Crystal record: Ag2CdPbS2Se2 (Fmm2)

Ag2CdPbS2Se2 was modelled from Ag2CdSnS2Se2 (Fmm2) by replacing Sn by Pb.

r2SCAN: meta-GGA DFT (our DFT code), gave the structure
PBEsol: plane-wave DFT (our DFT code), relaxed for itself
SevenNet-l3i5: machine-learned potential, relaxed for itself
r2SCAN-L: meta-GGA DFT (VASP), relaxed for itself

Computing times, on virtual CPUs of a shared AMD EPYC server
Method | k-points | One run
r2SCAN (our DFT code) | 7×7×7 | 3.1 min on 1 CPU
PBEsol (our DFT code) | 7×7×7 | 1.9 min on 1 CPU
r2SCAN-L (VASP) | 7×7×7 | not given
r2SCAN+SOC (our DFT code) | 7×7×7 | 2.2 min on 4 CPUs
revTPSS (VASP) | 7×7×7 | not given
HSE06 (our DFT code) | 7×7×7 | 2.8 min on 12 CPUs
SevenNet-l3i5 | n/a | under 1 s on 1 CPU
One run is the wall time to compute the 8-atom cell from scratch, at fixed geometry with those k-points, plus any analysis of its bands, orbitals and charges, which differs between methods.

The formation energy's elemental references include the S8 molecule. r2SCAN-L is an orbital-free form of r2SCAN, which takes the density's Laplacian in place of the kinetic energy density. The density of states is a broadened average over interpolated bands, and can be 20% or more from the value at the Fermi level itself.

data_Ag2CdPbS2Se2
_symmetry_space_group_name_H-M 'Fmm2'
_symmetry_Int_Tables_number 42
_cell_length_a 8.318
_cell_length_b 8.535
_cell_length_c 12.172
_cell_angle_alpha 90
_cell_angle_beta 90
_cell_angle_gamma 90
loop_
_atom_site_label
_atom_site_fract_x
_atom_site_fract_y
_atom_site_fract_z
S1 0.2541 0 0.1108
Se1 0 0.246 0.3657
Ag1 0.25 0.25 0.0011
Cd1 0 0 0.2301
Pb1 0 0 0.739

At 0 K, r2SCAN finds no imaginary vibration at the zone centre.

Formation energy (eV/atom): r2SCAN gives −0.336, PBEsol gives −0.213, SevenNet-l3i5 gives −0.245, r2SCAN-L gives −0.316
Volume per atom (Å³): r2SCAN gives 27.00, PBEsol gives 26.15, SevenNet-l3i5 gives 27.84, r2SCAN-L gives 27.41
Bulk modulus (GPa): SevenNet-l3i5 gives 45
Density of states at E_F (states/eV per atom): r2SCAN gives 0.09, PBEsol gives 0.22, r2SCAN-L gives 0.16
Highest phonon at Γ (cm⁻¹): r2SCAN gives 267, PBEsol gives 265, SevenNet-l3i5 gives 246

It has no band gap in r2SCAN.